Relaxed structures: In3NAs2

A uniaxial stress strained In3NAs2 along [0001]. Positive strain is tensile. Indices refer to the conventional cell of the ordered crystal (P3m1). The atoms and the rest of the lattice relaxed, so that the only stress is the imposed one.

In3NAs2 (P3m1), -3% uniaxial strain along [0001], relaxed in PBEsol:
{"group": "P3m1", "cell": {"a": 4.066, "c": 9.777}, "sites": [["As", "1b", "1/3", "2/3", 0.9868], ["As", "1c", "2/3", "1/3", 0.351], ["In", "1a", 0, 0, 0.8824], ["In", "1b", "1/3", "2/3", 0.2497], ["In", "1c", "2/3", "1/3", 0.6168], ["N", "1a", 0, 0, 0.6633]]}

In3NAs2 (P3m1), -3% uniaxial strain along [0001], relaxed in r2SCAN:
{"group": "P3m1", "cell": {"a": 4.089, "c": 9.77}, "sites": [["As", "1b", "1/3", "2/3", 0.9862], ["As", "1c", "2/3", "1/3", 0.35], ["In", "1a", 0, 0, 0.8838], ["In", "1b", "1/3", "2/3", 0.2502], ["In", "1c", "2/3", "1/3", 0.6158], ["N", "1a", 0, 0, 0.664]]}

In3NAs2 (P3m1), -1.5% uniaxial strain along [0001], relaxed in PBEsol:
{"group": "P3m1", "cell": {"a": 4.045, "c": 9.928}, "sites": [["As", "1b", "1/3", "2/3", 0.9879], ["As", "1c", "2/3", "1/3", 0.3521], ["In", "1a", 0, 0, 0.8811], ["In", "1b", "1/3", "2/3", 0.2482], ["In", "1c", "2/3", "1/3", 0.616], ["N", "1a", 0, 0, 0.6647]]}

In3NAs2 (P3m1), -1.5% uniaxial strain along [0001], relaxed in r2SCAN:
{"group": "P3m1", "cell": {"a": 4.07, "c": 9.921}, "sites": [["As", "1b", "1/3", "2/3", 0.9873], ["As", "1c", "2/3", "1/3", 0.3511], ["In", "1a", 0, 0, 0.8826], ["In", "1b", "1/3", "2/3", 0.2488], ["In", "1c", "2/3", "1/3", 0.6149], ["N", "1a", 0, 0, 0.6654]]}

In3NAs2 (P3m1), +1.5% uniaxial strain along [0001], relaxed in PBEsol:
{"group": "P3m1", "cell": {"a": 4.009, "c": 10.23}, "sites": [["As", "1b", "1/3", "2/3", 0.9896], ["As", "1c", "2/3", "1/3", 0.3538], ["In", "1a", 0, 0, 0.8789], ["In", "1b", "1/3", "2/3", 0.2456], ["In", "1c", "2/3", "1/3", 0.6148], ["N", "1a", 0, 0, 0.6673]]}

In3NAs2 (P3m1), +1.5% uniaxial strain along [0001], relaxed in r2SCAN:
{"group": "P3m1", "cell": {"a": 4.035, "c": 10.223}, "sites": [["As", "1b", "1/3", "2/3", 0.989], ["As", "1c", "2/3", "1/3", 0.3529], ["In", "1a", 0, 0, 0.8802], ["In", "1b", "1/3", "2/3", 0.2463], ["In", "1c", "2/3", "1/3", 0.6138], ["N", "1a", 0, 0, 0.6678]]}

In3NAs2 (P3m1), +3% uniaxial strain along [0001], relaxed in PBEsol:
{"group": "P3m1", "cell": {"a": 3.992, "c": 10.382}, "sites": [["As", "1b", "1/3", "2/3", 0.9902], ["As", "1c", "2/3", "1/3", 0.3544], ["In", "1a", 0, 0, 0.8779], ["In", "1b", "1/3", "2/3", 0.2445], ["In", "1c", "2/3", "1/3", 0.6145], ["N", "1a", 0, 0, 0.6685]]}

In3NAs2 (P3m1), +3% uniaxial strain along [0001], relaxed in r2SCAN:
{"group": "P3m1", "cell": {"a": 4.018, "c": 10.374}, "sites": [["As", "1b", "1/3", "2/3", 0.9896], ["As", "1c", "2/3", "1/3", 0.3535], ["In", "1a", 0, 0, 0.8792], ["In", "1b", "1/3", "2/3", 0.2452], ["In", "1c", "2/3", "1/3", 0.6135], ["N", "1a", 0, 0, 0.6689]]}

In3NAs2 (P3m1), +3% uniaxial strain along [0001], other dimensions held, relaxed in PBEsol:
{"group": "P3m1", "cell": {"a": 4.026, "c": 10.382}, "sites": [["As", "1b", "1/3", "2/3", 0.9896], ["As", "1c", "2/3", "1/3", 0.3535], ["In", "1a", 0, 0, 0.8785], ["In", "1b", "1/3", "2/3", 0.2451], ["In", "1c", "2/3", "1/3", 0.6146], ["N", "1a", 0, 0, 0.6687]]}

In3NAs2 (P3m1), +3% uniaxial strain along [0001], other dimensions held, relaxed in r2SCAN:
{"group": "P3m1", "cell": {"a": 4.052, "c": 10.374}, "sites": [["As", "1b", "1/3", "2/3", 0.989], ["As", "1c", "2/3", "1/3", 0.3526], ["In", "1a", 0, 0, 0.8798], ["In", "1b", "1/3", "2/3", 0.2458], ["In", "1c", "2/3", "1/3", 0.6136], ["N", "1a", 0, 0, 0.6692]]}
